Relaxed structures from a DFT study of interstitial N in ZrO2 (P21/c)

They can include metastable forms and reference structures, such as a clean host or a free molecule. Learned potentials proposed many of the starting structures, and made any amorphous part.

A periodic cell (NO48Zr24, charge +1), relaxed in HSE06:
73
Lattice="6.0144 -5.2253 -5.2696 6.0144 5.2253 -5.2696 3.4302 0 10.5104" pbc="T T T"
O 8.555 0.954 -7.107
Zr 10.282 -0.193 -6.828
Zr 7.299 -2.732 -6.319
O 9.1 -1.773 -6.137
O 10.927 1.313 -5.417
O 6.256 -1.264 -5.155
O 11.408 -1.223 -5.167
O 6.198 3.91 -5.154
O 8.136 1.732 -4.534
O 8.053 -3.324 -4.393
Zr 9.848 -2.379 -4.18
Zr 9.878 2.786 -4.12
Zr 12.099 0.215 -3.752
Zr 6.976 0.235 -3.75
O 8.701 -0.816 -3.472
O 5.38 -3.896 -2.775
O 10.528 1.345 -2.764
O 5.375 1.352 -2.751
O 5.89 -1.356 -2.52
O 10.977 -1.354 -2.514
O 5.817 3.892 -2.528
O 7.717 -4.362 -1.877
O 7.699 0.911 -1.852
O 12.851 0.888 -1.847
O 2.429 0.658 -1.619
Zr 9.408 -0.221 -1.535
Zr 14.551 -0.222 -1.541
Zr 4.435 -0.141 -1.547
Zr 6.538 -2.875 -1.146
Zr 6.531 2.452 -1.112
O 8.227 -1.731 -0.823
O 2.846 -1.526 -0.826
O 8.23 3.525 -0.763
N 2.626 -0.186 -0.382
O 5.004 1.339 -0.137
O 10.09 1.27 -0.132
O 5.335 -1.264 0.099
O 10.539 -1.273 0.118
O 7.267 -3.514 0.77
O 7.275 1.729 0.804
O 12.408 1.74 0.795
Zr 8.983 -2.4 1.09
Zr 8.963 2.829 1.095
Zr 1.015 0.193 1.445
Zr 6.065 0.231 1.514
Zr 11.211 0.232 1.512
O 7.76 -0.907 1.818
O 12.921 -0.859 1.809
O 7.784 4.344 1.833
O 2.615 -1.022 1.915
O 9.725 -3.872 2.496
O 4.482 1.332 2.477
O 9.612 1.322 2.503
O 4.983 -1.353 2.748
O 10.094 -1.319 2.745
O 10.089 3.855 2.725
O 6.791 0.876 3.439
Zr 3.412 -0.227 3.728
Zr 8.492 -0.234 3.714
Zr 10.647 2.327 4.126
Zr 5.653 -2.843 4.163
Zr 5.619 2.398 4.167
O 7.364 -1.745 4.467
O 7.329 3.486 4.462
O 9.228 -3.962 5.105
O 9.179 1.244 5.136
O 4.069 1.256 5.132
O 4.553 -1.273 5.379
O 6.359 1.724 6.149
Zr 8.125 -2.409 6.371
Zr 8.082 2.856 6.37
Zr 5.19 0.152 6.755
O 6.965 -0.864 7.116

A periodic cell (NO48Zr24, net moment 1 μB), relaxed in HSE06:
73
Lattice="6.0144 -5.2253 -5.2696 6.0144 5.2253 -5.2696 3.4302 0 10.5104" pbc="T T T"
O 8.551 0.866 -7.074
Zr 10.293 -0.197 -6.811
Zr 7.371 -2.857 -6.384
Zr 7.385 2.381 -6.36
O 9.114 -1.765 -6.136
O 10.976 1.272 -5.392
O 6.266 -1.27 -5.155
O 11.422 -1.267 -5.161
O 6.264 3.976 -5.147
O 8.11 -3.461 -4.458
O 8.129 1.74 -4.441
Zr 9.841 -2.387 -4.207
Zr 9.85 2.827 -4.159
Zr 4.724 2.865 -4.136
Zr 12.107 0.227 -3.757
Zr 6.941 0.218 -3.747
O 8.674 -0.869 -3.47
O 5.357 1.343 -2.759
O 10.535 1.338 -2.772
O 5.402 -3.852 -2.735
O 10.984 -1.357 -2.546
O 5.851 -1.329 -2.515
O 5.861 3.878 -2.517
O 7.718 -4.335 -1.836
O 7.699 0.88 -1.845
O 12.832 0.873 -1.826
O 2.472 0.74 -1.693
Zr 9.418 -0.209 -1.55
Zr 4.265 -0.252 -1.507
Zr 14.54 -0.227 -1.519
Zr 6.53 -2.827 -1.105
Zr 6.505 2.384 -1.12
O 3.103 -1.777 -0.776
O 8.256 -1.732 -0.817
O 8.221 3.499 -0.817
O 4.941 1.263 -0.129
O 10.095 1.272 -0.15
O 5.418 -1.281 0.118
O 10.58 -1.255 0.082
O 7.303 -3.516 0.787
O 7.276 1.705 0.756
O 12.399 1.777 0.787
Zr 9.034 -2.403 1.086
Zr 8.974 2.813 1.083
Zr 0.93 0.237 1.532
Zr 6.093 0.211 1.503
Zr 11.269 0.228 1.498
O 2.657 -0.869 1.823
O 7.809 -0.911 1.812
O 13.092 -0.681 1.753
O 7.773 4.303 1.848
O 9.584 -3.923 2.533
O 4.511 1.346 2.477
O 9.68 1.335 2.475
O 10.136 -1.351 2.727
O 10.1 3.865 2.749
O 4.976 -1.336 2.757
O 6.869 0.931 3.336
Zr 3.401 -0.225 3.731
Zr 8.57 -0.217 3.698
Zr 5.618 2.398 4.053
Zr 5.651 -2.82 4.158
O 7.358 -1.69 4.461
O 7.326 3.462 4.496
O 9.214 -3.95 5.143
O 4.14 1.282 5.124
O 9.28 1.272 5.109
O 4.509 -1.274 5.389
O 6.683 1.281 5.835
Zr 8.13 -2.379 6.357
N 6.097 2.155 6.727
Zr 5.153 0.145 6.874
O 6.902 -0.955 7.163

A periodic cell (NO48Zr24, charge -1), relaxed in HSE06:
73
Lattice="6.0144 -5.2253 -5.2696 6.0144 5.2253 -5.2696 3.4302 0 10.5104" pbc="T T T"
O 8.575 1.039 -7.205
Zr 10.25 -0.199 -6.829
O 9.53 -2.29 -6.475
Zr 7.33 2.385 -6.361
Zr 7.389 -2.808 -6.345
N 8.763 -1.249 -5.776
O 10.935 1.268 -5.385
O 6.159 -1.267 -5.097
O 11.426 -1.263 -5.142
O 6.226 3.962 -5.137
O 8.143 -3.529 -4.496
O 8.108 1.676 -4.475
Zr 9.797 -2.334 -4.233
Zr 9.808 2.821 -4.153
Zr 6.9 0.208 -3.699
Zr 12.062 0.222 -3.734
O 8.544 -0.958 -3.268
O 5.351 -3.871 -2.757
O 10.485 1.337 -2.752
O 5.329 1.337 -2.74
O 5.772 -1.342 -2.466
O 10.949 -1.33 -2.516
O 5.839 3.897 -2.537
O 7.674 -4.315 -1.842
O 2.416 0.734 -1.793
O 7.67 0.925 -1.821
O 12.821 0.891 -1.839
Zr 4.206 -0.235 -1.496
Zr 9.367 -0.235 -1.51
Zr 14.546 -0.209 -1.535
Zr 6.474 -2.827 -1.08
Zr 6.448 2.398 -1.09
O 3.036 -1.736 -0.758
O 8.18 3.512 -0.793
O 8.164 -1.7 -0.731
O 4.973 1.186 -0.079
O 10.051 1.281 -0.114
O 10.517 -1.266 0.117
O 5.362 -1.308 0.159
O 12.388 1.723 0.741
O 7.243 -3.509 0.811
O 7.239 1.73 0.819
Zr 8.953 -2.384 1.124
Zr 8.935 2.837 1.099
Zr 0.899 0.223 1.527
Zr 11.184 0.253 1.519
Zr 6.031 0.22 1.55
O 2.604 -0.898 1.845
O 12.918 -0.835 1.784
O 7.759 4.344 1.839
O 7.75 -0.894 1.858
O 9.615 -3.876 2.498
O 4.477 1.346 2.538
O 9.604 1.335 2.511
O 10.09 -1.33 2.747
O 10.068 3.864 2.744
O 4.925 -1.342 2.767
O 6.802 0.893 3.455
Zr 3.367 -0.206 3.741
Zr 8.513 -0.223 3.746
Zr 5.605 -2.834 4.156
Zr 5.601 2.398 4.16
O 7.308 -1.72 4.452
O 7.333 3.498 4.462
O 9.216 -3.945 5.129
O 4.038 1.279 5.149
O 9.196 1.275 5.142
O 4.497 -1.265 5.389
O 6.356 1.745 6.094
Zr 8.075 -2.392 6.361
Zr 8.08 2.846 6.375
Zr 5.172 0.213 6.804
O 6.894 -0.897 7.087

A periodic cell (NO48Zr24, charge -2, net moment 1 μB), relaxed in HSE06:
73
Lattice="6.0144 -5.2253 -5.2696 6.0144 5.2253 -5.2696 3.4302 0 10.5104" pbc="T T T"
O 8.576 1.014 -7.196
Zr 10.207 -0.183 -6.703
Zr 7.355 -2.886 -6.4
Zr 7.358 2.424 -6.358
O 9.201 -2.002 -6.307
O 11.052 1.371 -5.433
O 11.543 -1.301 -5.18
O 6.265 -1.325 -5.146
O 6.237 3.973 -5.149
N 9.052 -0.315 -4.895
O 8.121 -3.546 -4.554
O 8.044 1.921 -4.404
Zr 9.748 -2.271 -4.23
Zr 9.845 2.865 -4.183
Zr 4.718 2.829 -4.114
Zr 7.214 0.083 -3.806
Zr 12.059 0.231 -3.806
O 8.335 -1.483 -2.892
O 5.396 -3.861 -2.777
O 10.514 1.36 -2.796
O 5.364 1.355 -2.743
O 5.757 -1.325 -2.502
O 10.956 -1.278 -2.526
O 5.856 3.894 -2.526
O 2.494 0.802 -1.856
O 7.78 0.892 -1.93
O 12.853 0.913 -1.889
O 7.73 -4.291 -1.849
Zr 14.539 -0.232 -1.552
Zr 9.409 -0.282 -1.483
Zr 4.281 -0.188 -1.54
Zr 6.494 2.385 -1.158
Zr 6.594 -2.752 -1.144
O 3.076 -1.703 -0.801
O 8.249 3.493 -0.841
O 8.122 -1.521 -0.496
O 4.958 1.279 -0.123
O 10.115 1.266 -0.143
O 10.559 -1.284 0.125
O 5.395 -1.225 0.132
O 7.32 1.662 0.729
O 12.438 1.714 0.729
O 7.324 -3.536 0.782
Zr 8.972 2.832 1.071
Zr 8.964 -2.359 1.163
Zr 0.9 0.23 1.532
Zr 11.253 0.249 1.506
Zr 6.066 0.256 1.526
O 12.951 -0.865 1.814
O 2.671 -0.819 1.824
O 7.765 4.307 1.822
O 7.741 -0.923 1.955
O 9.652 -3.894 2.504
O 9.644 1.339 2.467
O 4.543 1.377 2.515
O 10.093 3.879 2.736
O 4.97 -1.325 2.757
O 10.13 -1.332 2.758
O 6.862 0.944 3.423
Zr 3.404 -0.196 3.72
Zr 8.559 -0.207 3.753
Zr 5.648 -2.832 4.132
Zr 5.637 2.4 4.151
O 7.34 -1.691 4.482
O 7.34 3.517 4.469
O 9.192 -3.972 5.11
O 4.075 1.286 5.133
O 9.251 1.268 5.101
O 4.532 -1.27 5.378
O 6.409 1.723 6.057
Zr 8.125 -2.38 6.364
Zr 5.215 0.211 6.768
O 6.898 -0.907 7.067

A periodic cell (NO48Zr24, charge -3), relaxed in HSE06:
73
Lattice="6.0144 -5.2253 -5.2696 6.0144 5.2253 -5.2696 3.4302 0 10.5104" pbc="T T T"
O 8.614 0.861 -7.2
Zr 10.323 -0.287 -6.802
Zr 7.392 -2.867 -6.364
Zr 7.404 2.329 -6.443
O 9.07 -1.73 -6.04
O 10.942 1.179 -5.393
O 6.246 -1.311 -5.153
O 11.406 -1.31 -5.156
O 6.276 3.908 -5.142
O 8.219 1.56 -4.752
O 8.113 -3.528 -4.425
Zr 9.825 2.733 -4.165
Zr 9.861 -2.412 -4.116
Zr 6.947 0.257 -3.807
Zr 12.063 0.156 -3.732
O 8.607 -0.89 -3.427
O 5.382 -3.947 -2.783
O 5.381 1.245 -2.759
O 10.597 1.323 -2.773
O 5.841 -1.395 -2.518
O 10.991 -1.374 -2.54
O 5.824 3.791 -2.518
O 7.957 1.385 -2.369
O 7.66 -4.517 -1.805
O 12.854 0.826 -1.792
O 2.587 0.869 -1.826
Zr 4.317 -0.269 -1.502
Zr 9.083 -0.174 -1.461
Zr 14.577 -0.231 -1.546
Zr 6.587 -2.862 -1.089
Zr 11.636 2.333 -1.121
Zr 6.623 2.218 -1.017
N 8.375 -1.985 -0.897
O 3.048 -1.729 -0.83
O 8.265 3.45 -0.731
O 7.224 0.305 -0.454
O 4.847 1.259 -0.097
O 10.059 1.253 -0.107
O 5.324 -1.38 0.141
O 10.641 -1.32 0.15
O 12.428 1.675 0.77
O 7.222 -3.512 0.852
Zr 8.99 -2.458 1.014
Zr 8.972 2.843 1.15
O 7.101 2.062 1.153
Zr 6.192 0.198 1.418
Zr 11.229 0.16 1.488
Zr 0.936 0.148 1.553
O 2.639 -0.975 1.827
O 7.847 -0.943 1.848
O 12.969 -0.949 1.786
O 7.892 4.47 1.807
O 9.713 -3.923 2.51
O 4.492 1.297 2.517
O 9.662 1.3 2.494
O 10.14 3.854 2.727
O 4.974 -1.392 2.759
O 10.165 -1.368 2.771
O 6.821 0.793 3.453
Zr 3.443 -0.281 3.725
Zr 8.538 -0.288 3.721
Zr 5.623 2.374 4.106
O 7.402 3.429 4.401
O 7.37 -1.799 4.452
O 9.247 -3.993 5.12
O 4.133 1.175 5.15
O 9.237 1.241 5.109
O 4.584 -1.312 5.387
O 6.433 1.686 6.045
Zr 8.137 2.788 6.348
Zr 8.136 -2.442 6.358
Zr 5.248 0.191 6.783
O 6.947 -0.942 7.082

A periodic cell (NO48Zr24, charge -2, net moment 1 μB), relaxed in HSE06:
73
Lattice="6.0144 -5.2253 -5.2696 6.0144 5.2253 -5.2696 3.4302 0 10.5104" pbc="T T T"
O 8.603 0.846 -7.197
Zr 10.305 -0.307 -6.796
Zr 7.397 2.327 -6.448
Zr 7.391 -2.872 -6.344
O 9.071 -1.745 -6.037
O 10.931 1.175 -5.389
O 6.254 -1.303 -5.144
O 11.409 -1.314 -5.139
O 6.272 3.911 -5.131
O 8.208 1.544 -4.755
O 8.124 -3.534 -4.433
Zr 9.872 -2.414 -4.122
Zr 9.78 2.732 -4.138
Zr 6.954 0.242 -3.806
Zr 12.08 0.16 -3.728
O 8.617 -0.881 -3.43
O 5.364 -3.956 -2.761
O 5.414 1.238 -2.753
O 10.602 1.315 -2.767
O 5.811 -1.425 -2.511
O 10.969 -1.37 -2.514
O 5.832 3.785 -2.494
O 8.014 1.449 -2.373
O 7.68 -4.422 -1.814
O 12.863 0.836 -1.789
O 2.582 0.87 -1.824
Zr 4.299 -0.271 -1.499
Zr 14.574 -0.243 -1.529
Zr 9.163 -0.099 -1.511
Zr 6.472 -2.9 -1.093
Zr 6.644 2.219 -1.05
N 8.315 -1.923 -0.901
O 3.038 -1.738 -0.822
O 8.253 3.505 -0.73
O 7.291 0.161 -0.524
O 4.888 1.246 -0.115
O 10.075 1.288 -0.121
O 5.297 -1.394 0.153
O 10.595 -1.311 0.154
O 7.231 -3.52 0.841
O 12.425 1.691 0.777
Zr 9.011 -2.458 1.102
O 7.155 1.987 1.05
Zr 8.99 2.855 1.133
Zr 6.195 0.171 1.394
Zr 11.238 0.167 1.483
Zr 0.931 0.165 1.553
O 2.625 -0.956 1.841
O 12.971 -0.951 1.788
O 7.866 4.425 1.838
O 7.837 -0.968 1.854
O 9.701 -3.924 2.517
O 4.511 1.3 2.499
O 9.664 1.298 2.484
O 10.141 3.86 2.728
O 4.966 -1.385 2.763
O 10.15 -1.382 2.768
O 6.828 0.808 3.429
Zr 3.441 -0.255 3.724
Zr 8.541 -0.268 3.725
Zr 5.644 -2.868 4.144
Zr 5.634 2.373 4.113
O 7.395 3.431 4.423
O 7.38 -1.783 4.457
O 9.244 -3.991 5.137
O 4.092 1.235 5.137
O 9.229 1.243 5.11
O 4.583 -1.277 5.383
O 6.426 1.688 6.045
Zr 8.13 -2.435 6.36
Zr 8.143 2.782 6.356
Zr 5.25 0.195 6.786
O 6.943 -0.928 7.08

A periodic cell (NO48Zr24, charge +3), relaxed in DD-RSH-CAM:
73
Lattice="6.0144 -5.2253 -5.2696 6.0144 5.2253 -5.2696 3.4302 0 10.5104" pbc="T T T"
O 8.561 0.95 -7.11
Zr 10.267 -0.212 -6.784
Zr 7.375 -2.832 -6.367
O 9.15 -1.85 -6.144
O 11.04 1.317 -5.39
O 11.422 -1.285 -5.15
O 6.262 3.939 -5.156
O 6.21 -1.263 -5.087
N 8.957 0.177 -4.691
O 8.331 1.211 -4.515
O 8.143 -3.471 -4.432
Zr 9.961 -2.598 -4.267
O 8.669 -0.695 -3.867
Zr 12.121 0.227 -3.758
Zr 6.517 0.183 -3.581
O 5.409 -3.898 -2.753
O 10.503 1.342 -2.774
O 5.213 1.369 -2.702
O 5.773 -1.344 -2.465
O 10.779 -1.349 -2.543
O 5.832 3.883 -2.523
O 7.671 0.886 -1.983
O 7.744 -4.343 -1.87
O 12.849 0.912 -1.887
O 2.474 0.818 -1.791
Zr 4.126 -0.272 -1.467
Zr 14.55 -0.19 -1.548
Zr 9.452 -0.146 -1.42
Zr 6.573 -2.873 -1.116
Zr 6.531 2.427 -1.119
O 8.229 -1.664 -0.869
O 8.222 3.511 -0.797
O 3.017 -1.79 -0.669
O 4.968 1.252 -0.12
O 10.099 1.28 -0.119
O 5.413 -1.243 0.147
O 10.539 -1.247 0.135
O 7.308 1.689 0.718
O 7.321 -3.517 0.753
O 12.416 1.7 0.757
Zr 9.014 -2.407 1.094
Zr 4.02 -2.301 1.15
Zr 8.969 2.856 1.079
Zr 0.937 0.196 1.539
Zr 6.18 0.219 1.543
Zr 11.227 0.222 1.556
O 12.938 -0.851 1.847
O 2.643 -0.987 1.855
O 7.829 -0.92 1.864
O 7.752 4.304 1.854
O 9.678 -3.874 2.471
O 4.583 1.293 2.489
O 9.657 1.363 2.501
O 10.09 3.892 2.72
O 5.017 -1.338 2.756
O 10.132 -1.329 2.786
O 6.904 0.939 3.405
Zr 3.416 -0.227 3.733
Zr 8.561 -0.233 3.742
Zr 10.722 2.462 4.033
Zr 5.641 2.398 4.142
Zr 5.674 -2.821 4.166
O 7.35 -1.708 4.486
O 7.32 3.561 4.483
O 9.246 -3.961 5.132
O 4.101 1.286 5.104
O 9.328 1.313 5.201
O 4.522 -1.26 5.38
O 6.411 1.72 6.029
Zr 8.061 2.908 6.346
Zr 8.088 -2.463 6.354
Zr 5.226 0.23 6.759
O 6.919 -0.922 7.141

A periodic cell (NO48Zr24, charge +2, net moment 1 μB), relaxed in DD-RSH-CAM:
73
Lattice="6.0144 -5.2253 -5.2696 6.0144 5.2253 -5.2696 3.4302 0 10.5104" pbc="T T T"
O 8.569 0.984 -7.124
Zr 10.276 -0.196 -6.812
Zr 7.285 -2.681 -6.293
O 9.081 -1.744 -6.101
O 10.953 1.3 -5.406
O 6.243 -1.269 -5.152
O 11.397 -1.251 -5.15
O 6.147 3.893 -5.127
O 8.172 1.757 -4.57
O 8.056 -3.345 -4.395
Zr 9.836 -2.384 -4.168
Zr 9.898 2.788 -4.092
Zr 7.03 0.255 -3.779
Zr 12.104 0.205 -3.747
O 8.706 -0.822 -3.462
O 5.387 -3.894 -2.766
O 5.398 1.327 -2.773
O 10.548 1.345 -2.761
O 5.939 -1.363 -2.541
O 10.958 -1.35 -2.494
O 5.795 3.881 -2.505
O 7.72 -4.366 -1.885
O 7.709 0.929 -1.886
O 12.878 0.916 -1.875
Zr 4.58 -0.187 -1.624
Zr 9.402 -0.224 -1.521
Zr 14.536 -0.232 -1.529
O 2.522 0.673 -1.516
Zr 6.567 -2.902 -1.126
Zr 6.538 2.451 -1.103
O 8.219 -1.718 -0.794
O 2.836 -1.345 -0.791
O 8.225 3.531 -0.766
N 2.22 -0.201 -0.545
O 4.991 1.278 -0.158
O 10.106 1.265 -0.138
O 5.319 -1.291 0.064
O 10.525 -1.281 0.14
O 7.3 -3.554 0.753
O 7.283 1.707 0.771
O 12.426 1.708 0.766
Zr 8.987 -2.401 1.102
Zr 8.96 2.829 1.093
Zr 0.973 0.204 1.472
Zr 6.074 0.235 1.516
Zr 11.217 0.23 1.515
O 7.74 -0.932 1.841
O 12.903 -0.884 1.847
O 2.637 -0.971 1.871
O 7.775 4.31 1.865
O 9.802 -3.875 2.508
O 4.5 1.334 2.468
O 9.628 1.335 2.493
O 4.971 -1.354 2.749
O 10.099 3.87 2.745
O 10.065 -1.306 2.757
O 6.808 0.913 3.398
Zr 3.407 -0.224 3.712
Zr 8.476 -0.227 3.711
Zr 10.649 2.32 4.111
Zr 5.66 -2.85 4.162
Zr 5.615 2.401 4.161
O 7.336 -1.706 4.503
O 7.297 3.514 4.498
O 9.228 -3.951 5.109
O 4.087 1.25 5.122
O 9.222 1.238 5.112
O 4.538 -1.275 5.387
O 6.383 1.677 6.129
Zr 8.112 -2.425 6.359
Zr 8.059 2.859 6.376
Zr 5.192 0.148 6.729
O 6.969 -0.896 7.171

A periodic cell (NO48Zr24, charge +1), relaxed in DD-RSH-CAM:
73
Lattice="6.0144 -5.2253 -5.2696 6.0144 5.2253 -5.2696 3.4302 0 10.5104" pbc="T T T"
O 8.565 0.965 -7.127
Zr 10.28 -0.192 -6.826
Zr 7.3 -2.722 -6.315
O 9.092 -1.75 -6.11
O 10.946 1.32 -5.431
O 11.392 -1.22 -5.152
O 6.245 -1.275 -5.15
O 6.183 3.911 -5.146
O 8.148 1.72 -4.554
O 8.055 -3.329 -4.409
Zr 9.841 -2.372 -4.174
Zr 9.877 2.784 -4.117
Zr 12.107 0.22 -3.757
Zr 6.98 0.238 -3.75
O 8.685 -0.833 -3.449
O 5.396 -3.902 -2.786
O 5.383 1.339 -2.757
O 10.546 1.343 -2.778
O 5.886 -1.36 -2.512
O 10.955 -1.353 -2.497
O 5.798 3.879 -2.515
O 7.732 -4.347 -1.902
O 7.716 0.94 -1.881
O 12.872 0.918 -1.875
O 2.428 0.643 -1.603
Zr 9.4 -0.223 -1.53
Zr 14.545 -0.226 -1.537
Zr 4.433 -0.142 -1.542
Zr 6.546 -2.881 -1.157
Zr 6.539 2.448 -1.114
O 8.212 -1.708 -0.801
O 2.825 -1.499 -0.839
O 8.214 3.552 -0.741
N 2.618 -0.187 -0.406
O 5.02 1.345 -0.144
O 10.108 1.269 -0.144
O 5.315 -1.258 0.112
O 10.522 -1.276 0.135
O 7.29 -3.545 0.74
O 7.297 1.698 0.776
O 12.427 1.712 0.77
Zr 8.978 -2.399 1.094
Zr 8.958 2.831 1.098
Zr 1.032 0.194 1.434
Zr 6.067 0.237 1.514
Zr 11.22 0.233 1.514
O 7.742 -0.932 1.844
O 12.91 -0.881 1.834
O 2.613 -1.03 1.923
O 7.757 4.311 1.864
O 9.746 -3.871 2.483
O 4.498 1.333 2.465
O 9.63 1.325 2.492
O 10.065 3.858 2.732
O 4.964 -1.353 2.763
O 10.071 -1.317 2.757
O 6.808 0.907 3.411
Zr 3.407 -0.226 3.727
Zr 8.484 -0.235 3.715
Zr 10.654 2.326 4.12
Zr 5.661 -2.843 4.162
Zr 5.621 2.398 4.168
O 7.343 -1.715 4.494
O 7.31 3.514 4.496
O 9.246 -3.961 5.092
O 9.197 1.24 5.127
O 4.087 1.255 5.117
O 4.538 -1.276 5.395
O 6.372 1.704 6.133
Zr 8.119 -2.407 6.378
Zr 8.077 2.855 6.377
Zr 5.199 0.148 6.756
O 6.956 -0.884 7.125

A periodic cell (NO48Zr24, net moment 1 μB), relaxed in DD-RSH-CAM:
73
Lattice="6.0144 -5.2253 -5.2696 6.0144 5.2253 -5.2696 3.4302 0 10.5104" pbc="T T T"
O 8.568 0.898 -7.103
Zr 10.291 -0.193 -6.809
Zr 7.377 -2.861 -6.389
Zr 7.387 2.377 -6.363
O 9.1 -1.739 -6.112
O 10.995 1.277 -5.403
O 11.405 -1.267 -5.15
O 6.253 -1.27 -5.144
O 6.247 3.978 -5.135
O 8.13 -3.486 -4.485
O 8.148 1.707 -4.472
Zr 9.84 -2.386 -4.205
Zr 9.842 2.827 -4.157
Zr 4.721 2.868 -4.132
Zr 12.115 0.228 -3.763
Zr 6.944 0.218 -3.749
O 8.658 -0.897 -3.443
O 5.376 1.346 -2.769
O 10.553 1.336 -2.786
O 5.422 -3.852 -2.748
O 10.968 -1.354 -2.532
O 5.837 -1.329 -2.502
O 5.848 3.882 -2.506
O 7.738 -4.307 -1.862
O 7.715 0.907 -1.872
O 12.848 0.894 -1.853
O 2.484 0.749 -1.712
Zr 4.259 -0.259 -1.501
Zr 9.412 -0.208 -1.548
Zr 14.537 -0.227 -1.519
Zr 6.536 -2.828 -1.106
Zr 6.511 2.383 -1.121
O 3.084 -1.753 -0.751
O 8.237 -1.7 -0.787
O 8.203 3.526 -0.788
O 10.111 1.277 -0.165
O 4.958 1.261 -0.144
O 5.402 -1.282 0.132
O 10.56 -1.25 0.094
O 7.291 1.678 0.734
O 7.319 -3.537 0.765
O 12.418 1.755 0.758
Zr 9.031 -2.401 1.089
Zr 8.967 2.811 1.086
Zr 0.937 0.241 1.528
Zr 6.101 0.211 1.503
Zr 11.273 0.235 1.49
O 7.796 -0.934 1.837
O 13.082 -0.69 1.777
O 2.638 -0.897 1.852
O 7.758 4.278 1.872
O 9.592 -3.932 2.527
O 4.533 1.347 2.465
O 9.692 1.331 2.462
O 10.123 -1.357 2.736
O 4.959 -1.339 2.767
O 10.085 3.864 2.758
O 6.876 0.94 3.332
Zr 3.395 -0.228 3.733
Zr 8.567 -0.225 3.699
Zr 5.623 2.397 4.043
Zr 5.658 -2.822 4.152
O 7.347 -1.672 4.48
O 7.317 3.472 4.513
O 9.236 -3.946 5.128
O 4.152 1.284 5.113
O 9.288 1.27 5.099
O 4.491 -1.274 5.397
O 6.665 1.299 5.844
Zr 8.129 -2.378 6.355
N 6.098 2.147 6.734
Zr 5.15 0.136 6.876
O 6.894 -0.97 7.172

A periodic cell (NO48Zr24, charge -1), relaxed in DD-RSH-CAM:
73
Lattice="6.0144 -5.2253 -5.2696 6.0144 5.2253 -5.2696 3.4302 0 10.5104" pbc="T T T"
O 8.588 1.058 -7.226
Zr 10.242 -0.198 -6.822
O 9.514 -2.271 -6.437
Zr 7.338 2.382 -6.363
Zr 7.389 -2.813 -6.346
N 8.762 -1.253 -5.769
O 10.955 1.273 -5.399
O 6.138 -1.266 -5.081
O 11.408 -1.27 -5.124
O 6.209 3.961 -5.124
O 8.155 -3.551 -4.521
O 8.124 1.653 -4.502
Zr 9.788 -2.335 -4.224
Zr 9.8 2.825 -4.151
Zr 6.908 0.212 -3.703
Zr 12.069 0.224 -3.737
O 8.528 -0.978 -3.248
O 5.368 -3.876 -2.769
O 5.346 1.338 -2.754
O 10.505 1.336 -2.767
O 5.756 -1.339 -2.453
O 10.932 -1.325 -2.5
O 5.82 3.9 -2.521
O 7.692 -4.289 -1.869
O 12.84 0.921 -1.871
O 7.688 0.954 -1.854
O 2.438 0.763 -1.825
Zr 4.199 -0.24 -1.497
Zr 9.359 -0.238 -1.512
Zr 14.539 -0.211 -1.535
Zr 6.483 -2.828 -1.084
Zr 6.459 2.396 -1.091
O 8.165 3.54 -0.763
O 3.016 -1.708 -0.73
O 8.146 -1.67 -0.704
O 4.991 1.189 -0.099
O 10.07 1.283 -0.128
O 10.497 -1.268 0.131
O 5.343 -1.311 0.173
O 12.406 1.691 0.712
O 7.262 -3.539 0.778
O 7.261 1.702 0.789
Zr 8.944 -2.382 1.123
Zr 8.93 2.84 1.102
Zr 0.905 0.226 1.529
Zr 6.038 0.224 1.544
Zr 11.191 0.255 1.518
O 12.898 -0.864 1.818
O 2.586 -0.923 1.875
O 7.73 -0.923 1.887
O 7.741 4.315 1.868
O 9.631 -3.881 2.478
O 4.498 1.34 2.526
O 9.623 1.332 2.498
O 4.909 -1.339 2.782
O 10.069 -1.329 2.759
O 10.052 3.867 2.76
O 6.821 0.922 3.423
Zr 3.36 -0.209 3.742
Zr 8.505 -0.227 3.747
Zr 5.614 -2.836 4.155
Zr 5.609 2.396 4.157
O 7.288 -1.691 4.484
O 7.315 3.528 4.49
O 9.232 -3.946 5.117
O 4.058 1.282 5.132
O 9.214 1.278 5.125
O 4.478 -1.268 5.404
O 6.376 1.718 6.064
Zr 8.067 -2.393 6.364
Zr 8.075 2.852 6.373
Zr 5.181 0.214 6.8
O 6.876 -0.928 7.116
